Computed properties of Y8ON5 (Cmmm)

This crystal was derived from Y4N3 (I4/mmm) by replacing 16.7% of the N by O in an ordered pattern.

How was it computed?
r2SCAN: meta-GGA DFT (VASP), gave the structure
PBEsol: plane-wave DFT (VASP), relaxed for itself
MACE-MPA-0: machine-learned potential, relaxed for itself

Computing times, on virtual CPUs of a shared Intel Xeon server
Method | k-points | One run
r2SCAN (VASP) | 6×6×5 | not given
r2SCAN (GPAW) | 6×6×5 | 14 min on 8 CPUs
PBEsol (VASP) | 6×6×5 | not given
TM (VASP) | 6×6×5 | not given
MACE-MPA-0 | n/a | under 1 s on 1 CPU
One run is the wall time to compute the 14-atom cell from scratch, at fixed geometry with those k-points, plus any analysis of its bands, orbitals and charges, which differs between methods.

The density of states is a broadened average over interpolated bands, and can be 20% or more from the value at the Fermi level itself.

Where are the atoms?
{"space_group": "Cmmm (No. 65)", "abc_angstrom": [6.939, 9.786, 6.941], "angles": [90, 90, 90], "sites": [["O", "2a", 0, 0, 0], ["N", "2c", 0, 0.5, 0.5], ["N", "8m", 0.25, 0.25, 0.2477], ["Y", "8o", 0.2537, 0, 0.2532], ["Y", "4i", 0, 0.2409, 0], ["Y", "4j", 0, 0.2587, 0.5]]}

What does the calculation predict?
Property | r2SCAN | PBEsol | MACE-MPA-0
Formation energy (eV/atom) | −1.840 | −1.757 | −1.652
Volume per atom (Å³) | 16.83 | 16.36 | 16.94
Bulk modulus (GPa) | n/a | n/a | 117
Density of states within 0.4 eV of E_F (states/eV per atom) | 0.40 | 0.40 | n/a

It has no band gap in r2SCAN, and the states at the Fermi level are mainly Y d.

What is known of its stability?
At 0 K, MACE-MPA-0 finds no imaginary vibration at the zone centre. Its r2SCAN energy of mixing from Y4N3 and Y4O3 in the I4/mmm structure is −7 meV/atom.